Relaxed structures: NiAu7

In NiAu7, one Au atom in 28 (next to 10 Au and 2 Ni) was replaced by Ag or In. All runs used one cell of 32 atoms, in which the atoms and the lattice relaxed.

NiAu7 (Fm-3m), relaxed in r2SCAN:
{"group": "Fm-3m", "cell": {"a": 8.117}, "sites": [["Au", "4b", 0, 0, 0.5], ["Au", "24d", 0, 0.25, 0.25], ["Ni", "4a", 0, 0, 0]]}

NiAu7 (Fm-3m), relaxed in PBEsol:
{"group": "Fm-3m", "cell": {"a": 8.042}, "sites": [["Au", "4b", 0, 0, 0.5], ["Au", "24d", 0, 0.25, 0.25], ["Ni", "4a", 0, 0, 0]]}

NiAu7 (Fm-3m), relaxed in r2SCAN+SOC:
{"group": "Fm-3m", "cell": {"a": 8.093}, "sites": [["Au", "4b", 0, 0, 0.5], ["Au", "24d", 0, 0.25, 0.25], ["Ni", "4a", 0, 0, 0]]}

NiAu7 (Fm-3m), relaxed in HSE06:
{"group": "Fm-3m", "cell": {"a": 8.12}, "sites": [["Au", "4b", 0, 0, 0.5], ["Au", "24d", 0, 0.25, 0.25], ["Ni", "4a", 0, 0, 0]]}

Ag substituting for Au (next to 10 Au and 2 Ni) in NiAu7 (Fm-3m), 1 in 28, relaxed in r2SCAN:
{"group": "Cmmm", "cell": {"a": 11.463, "b": 11.491, "c": 8.114}, "sites": [["Ag", "2b", 0, 0.5, 0], ["Au", "2a", 0, 0, 0], ["Au", "2c", 0, 0.5, 0.5], ["Au", "2d", 0, 0, 0.5], ["Au", "4e", 0.25, 0.25, 0], ["Au", "4f", 0.25, 0.25, 0.5], ["Au", "4g", 0.2489, 0.5, 0], ["Au", "4j", 0, 0.25, 0.5], ["Au", "16r", 0.1243, 0.3749, 0.2488], ["Au", "16r", 0.1254, 0.1248, 0.2503], ["Ni", "4h", 0.2496, 0.5, 0.5], ["Ni", "4i", 0, 0.2465, 0]]}

Ag substituting for Au (next to 10 Au and 2 Ni) in NiAu7 (Fm-3m), 1 in 28, relaxed in PBEsol:
{"group": "Cmmm", "cell": {"a": 11.355, "b": 11.374, "c": 8.048}, "sites": [["Ag", "2b", 0, 0.5, 0], ["Au", "2a", 0, 0, 0], ["Au", "2c", 0, 0.5, 0.5], ["Au", "2d", 0, 0, 0.5], ["Au", "4e", 0.25, 0.25, 0], ["Au", "4f", 0.25, 0.25, 0.5], ["Au", "4g", 0.249, 0.5, 0], ["Au", "4j", 0, 0.2501, 0.5], ["Au", "16r", 0.1244, 0.375, 0.249], ["Au", "16r", 0.1253, 0.1248, 0.2502], ["Ni", "4h", 0.2495, 0.5, 0.5], ["Ni", "4i", 0, 0.2474, 0]]}

Ag substituting for Au (next to 10 Au and 2 Ni) in NiAu7 (Fm-3m), 1 in 28, relaxed in r2SCAN+SOC:
{"group": "Cmmm", "cell": {"a": 11.429, "b": 11.453, "c": 8.093}, "sites": [["Ag", "2b", 0, 0.5, 0], ["Au", "2a", 0, 0, 0], ["Au", "2c", 0, 0.5, 0.5], ["Au", "2d", 0, 0, 0.5], ["Au", "4e", 0.25, 0.25, 0], ["Au", "4f", 0.25, 0.25, 0.5], ["Au", "4g", 0.249, 0.5, 0], ["Au", "4j", 0, 0.25, 0.5], ["Au", "16r", 0.1244, 0.3749, 0.2491], ["Au", "16r", 0.1254, 0.1248, 0.2503], ["Ni", "4h", 0.2496, 0.5, 0.5], ["Ni", "4i", 0, 0.2465, 0]]}

Ag substituting for Au (next to 10 Au and 2 Ni) in NiAu7 (Fm-3m), 1 in 28, relaxed in HSE06:
{"group": "Cmmm", "cell": {"a": 11.477, "b": 11.488, "c": 8.121}, "sites": [["Ag", "2b", 0, 0.5, 0], ["Au", "2a", 0, 0, 0], ["Au", "2c", 0, 0.5, 0.5], ["Au", "2d", 0, 0, 0.5], ["Au", "4e", 0.25, 0.25, 0], ["Au", "4f", 0.25, 0.25, 0.5], ["Au", "4g", 0.2493, 0.5, 0], ["Au", "4j", 0, 0.25, 0.5], ["Au", "16r", 0.1246, 0.375, 0.2493], ["Au", "16r", 0.1252, 0.1249, 0.2502], ["Ni", "4h", 0.2498, 0.5, 0.5], ["Ni", "4i", 0, 0.2472, 0]]}

In substituting for Au (next to 10 Au and 2 Ni) in NiAu7 (Fm-3m), 1 in 28, relaxed in r2SCAN:
{"group": "Cmmm", "cell": {"a": 11.488, "b": 11.515, "c": 8.139}, "sites": [["Au", "2b", 0, 0.5, 0], ["Au", "2c", 0, 0.5, 0.5], ["Au", "2d", 0, 0, 0.5], ["Au", "4e", 0.25, 0.25, 0], ["Au", "4f", 0.25, 0.25, 0.5], ["Au", "4h", 0.2498, 0.5, 0.5], ["Au", "4i", 0, 0.2512, 0], ["Au", "16r", 0.125, 0.3753, 0.2504], ["Au", "16r", 0.1252, 0.1255, 0.2504], ["In", "2a", 0, 0, 0], ["Ni", "4g", 0.2463, 0, 0], ["Ni", "4j", 0, 0.2502, 0.5]]}

In substituting for Au (next to 10 Au and 2 Ni) in NiAu7 (Fm-3m), 1 in 28, relaxed in PBEsol:
{"group": "Cmmm", "cell": {"a": 11.361, "b": 11.402, "c": 8.083}, "sites": [["Au", "2b", 0, 0.5, 0], ["Au", "2c", 0, 0.5, 0.5], ["Au", "2d", 0, 0, 0.5], ["Au", "4e", 0.25, 0.25, 0], ["Au", "4f", 0.25, 0.25, 0.5], ["Au", "4h", 0.2498, 0.5, 0.5], ["Au", "4i", 0, 0.2511, 0], ["Au", "16r", 0.125, 0.3753, 0.2504], ["Au", "16r", 0.1252, 0.1256, 0.2508], ["In", "2a", 0, 0, 0], ["Ni", "4g", 0.2485, 0, 0], ["Ni", "4j", 0, 0.2504, 0.5]]}

In substituting for Au (next to 10 Au and 2 Ni) in NiAu7 (Fm-3m), 1 in 28, relaxed in r2SCAN+SOC:
{"group": "Cmmm", "cell": {"a": 11.439, "b": 11.475, "c": 8.127}, "sites": [["Au", "2b", 0, 0.5, 0], ["Au", "2c", 0, 0.5, 0.5], ["Au", "2d", 0, 0, 0.5], ["Au", "4e", 0.25, 0.25, 0], ["Au", "4f", 0.25, 0.25, 0.5], ["Au", "4h", 0.2497, 0.5, 0.5], ["Au", "4i", 0, 0.2512, 0], ["Au", "16r", 0.125, 0.3753, 0.2504], ["Au", "16r", 0.1252, 0.1256, 0.2506], ["In", "2a", 0, 0, 0], ["Ni", "4g", 0.2472, 0, 0], ["Ni", "4j", 0, 0.2501, 0.5]]}

In substituting for Au (next to 10 Au and 2 Ni) in NiAu7 (Fm-3m), 1 in 28, relaxed in HSE06:
{"group": "Cmmm", "cell": {"a": 11.489, "b": 11.524, "c": 8.152}, "sites": [["Au", "2b", 0, 0.5, 0], ["Au", "2c", 0, 0.5, 0.5], ["Au", "2d", 0, 0, 0.5], ["Au", "4e", 0.25, 0.25, 0], ["Au", "4f", 0.25, 0.25, 0.5], ["Au", "4h", 0.2498, 0.5, 0.5], ["Au", "4i", 0, 0.251, 0], ["Au", "16r", 0.125, 0.3754, 0.2503], ["Au", "16r", 0.1251, 0.1257, 0.2509], ["In", "2a", 0, 0, 0], ["Ni", "4g", 0.2444, 0, 0], ["Ni", "4j", 0, 0.2505, 0.5]]}
